Relaxed structures: AgZn2InTe4

In AgZn2InTe4, every Te atom was replaced by S or Se. Each began in the structure of AgZn2InTe4, and the atoms and the lattice relaxed within its symmetry.

AgZn2InTe4 (I-42m), relaxed in PBEsol (VASP):
{"group": "I-42m", "cell": {"a": 6.237, "c": 12.504}, "sites": [["Ag", "2a", 0, 0, 0], ["In", "2b", 0, 0, 0.5], ["Te", "8i", 0.2451, 0.2451, 0.867], ["Zn", "4d", 0, 0.5, 0.25]]}
